Relaxed structures: PbO2

In PbO2, one Pb atom in 8 was replaced by Mn or Au. All runs used one cell of 24 atoms, in which the atoms and the lattice relaxed.

Mn substituting for Pb in PbO2 (Pnma), 1 in 8, spin-polarized, relaxed in r2SCAN:
24
Lattice="0.2792 3.4205 5.5845 0.2792 -3.4205 5.5845 8.257 0 0.4058" pbc="T T T"
O 1.208 -0.505 1.831
Pb 5.569 0.855 2.205
O 3.488 0.855 2.759
O 7.231 0.855 3.65
O 5.294 -1.008 3.685
Pb 3.113 -0.846 4.082
O 1.125 -1.183 4.802
O 1.125 2.893 4.802
Pb 7.255 -0.871 4.933
Pb 7.255 2.582 4.933
O 3.055 0.855 5.436
O 3.141 -2.565 5.542
Mn 1.362 -2.565 6.139
O 7.733 0.855 6.335
O 7.646 -2.565 6.416
O 5.585 -0.835 6.461
O 5.585 2.545 6.461
Pb 1.476 0.855 6.972
O 1.488 -1.205 7.416
Pb 5.898 0.855 7.753
O 3.409 0.855 8.276
O 7.779 0.855 9.076
O 5.573 -0.702 9.269
Pb 3.392 -0.865 9.666

Mn substituting for Pb in PbO2 (Pnma), 1 in 8, spin-polarized, relaxed in PBEsol:
24
Lattice="0.2796 3.4335 5.6099 0.2796 -3.4335 5.6099 8.234 0 0.4094" pbc="T T T"
O 1.191 -0.447 1.836
Pb 5.561 0.858 2.216
O 3.468 0.858 2.778
O 5.283 -1.026 3.692
O 7.223 0.858 3.661
Pb 3.106 -0.844 4.111
O 1.129 -1.177 4.86
Pb 7.237 -0.88 4.945
Pb 7.237 2.597 4.945
O 1.129 2.894 4.86
O 3.074 0.858 5.488
O 3.1 -2.575 5.593
Mn 1.366 -2.575 6.198
O 7.658 -2.575 6.431
O 7.707 0.858 6.356
O 5.565 -0.852 6.476
O 5.565 2.568 6.476
Pb 1.458 0.858 6.994
O 1.471 -1.27 7.445
Pb 5.886 0.858 7.765
O 3.359 0.858 8.319
O 7.797 0.858 9.084
O 5.562 -0.69 9.301
Pb 3.386 -0.873 9.721

Mn substituting for Pb in PbO2 (Pnma), 1 in 8, spin-polarized, relaxed in r2SCAN+rVV10:
24
Lattice="0.25 3.4206 5.5392 0.25 -3.4206 5.5392 8.166 0 0.3638" pbc="T T T"
O 1.172 -0.5 1.849
Pb 5.466 0.855 2.108
O 3.43 0.855 2.764
O 7.13 0.855 3.541
O 5.238 -1.026 3.599
Pb 3.097 -0.846 4.096
O 1.107 -1.184 4.776
Pb 7.166 -0.869 4.816
Pb 7.166 2.58 4.816
O 1.107 2.894 4.776
O 3.022 0.855 5.443
O 3.113 -2.565 5.548
Mn 1.318 -2.565 6.12
O 7.604 0.855 6.219
O 7.518 -2.565 6.302
O 5.455 -0.837 6.327
O 5.455 2.548 6.327
Pb 1.405 0.855 6.957
O 1.422 -1.21 7.388
Pb 5.751 0.855 7.606
O 3.332 0.855 8.234
O 7.682 0.855 8.921
O 5.488 -0.684 9.138
Pb 3.347 -0.865 9.635

Au substituting for Pb in PbO2 (Pnma), 1 in 8, relaxed in r2SCAN:
24
Lattice="-0.2969 3.4817 5.609 -0.2969 -3.4817 5.609 8.2067 0 -0.4526" pbc="T T T"
Pb 5.161 0.87 1.426
O 2.895 0.87 1.897
O 0.882 -0.73 2.357
O 4.805 -0.802 2.931
O 6.899 0.87 3.005
Pb 2.686 -0.899 3.596
Pb 6.676 -0.858 4.297
Pb 6.676 2.599 4.297
O 3.176 -2.611 4.693
O 2.542 0.87 4.773
O 0.777 -1.124 5.335
O 0.777 2.865 5.335
O 7.089 0.87 5.713
O 6.989 -2.611 5.767
O 4.95 -0.809 5.779
O 4.95 2.55 5.779
Pb 0.98 0.87 6.428
Au 0.733 -2.611 6.729
Pb 4.947 0.87 7.141
O 2.706 0.87 7.586
O 0.585 -1.011 7.966
O 4.509 -0.939 8.54
O 6.575 0.87 8.609
Pb 2.39 -0.842 9.205

Au substituting for Pb in PbO2 (Pnma), 1 in 8, relaxed in PBEsol:
24
Lattice="-0.3031 3.4763 5.6016 -0.3031 -3.4763 5.6016 8.2174 0 -0.4606" pbc="T T T"
Pb 5.166 0.869 1.413
O 2.886 0.869 1.905
O 0.866 -0.725 2.353
O 4.814 -0.8 2.914
O 6.92 0.869 2.974
Pb 2.688 -0.897 3.595
Pb 6.682 -0.857 4.278
Pb 6.682 2.595 4.278
O 3.187 -2.607 4.71
O 2.557 0.869 4.796
O 0.777 -1.126 5.328
O 0.777 2.864 5.328
O 4.935 -0.814 5.743
O 7.07 0.869 5.7
O 4.935 2.553 5.743
O 6.999 -2.607 5.752
Pb 0.967 0.869 6.429
Au 0.725 -2.607 6.721
Pb 4.946 0.869 7.115
O 2.704 0.869 7.596
O 0.563 -1.013 7.955
O 4.511 -0.938 8.516
O 6.592 0.869 8.572
Pb 2.385 -0.842 9.197

Au substituting for Pb in PbO2 (Pnma), 1 in 8, relaxed in r2SCAN+rVV10:
24
Lattice="-0.2664 3.4853 5.5465 -0.2664 -3.4853 5.5465 8.1059 0 -0.4083" pbc="T T T"
Pb 5.077 0.871 1.37
O 2.859 0.871 1.924
O 0.857 -0.734 2.379
O 4.774 -0.807 2.885
O 6.844 0.871 2.967
Pb 2.678 -0.902 3.621
Pb 6.639 -0.858 4.235
Pb 6.639 2.6 4.235
O 3.22 -2.614 4.705
O 2.541 0.871 4.783
O 0.806 -1.129 5.295
O 0.806 2.871 5.295
O 6.906 -2.614 5.719
O 4.894 -0.79 5.686
O 7.014 0.871 5.672
O 4.894 2.532 5.686
Pb 0.974 0.871 6.423
Au 0.739 -2.614 6.688
Pb 4.929 0.871 7.057
O 2.698 0.871 7.565
O 0.591 -1.009 7.925
O 4.507 -0.936 8.431
O 6.581 0.871 8.502
Pb 2.412 -0.84 9.168
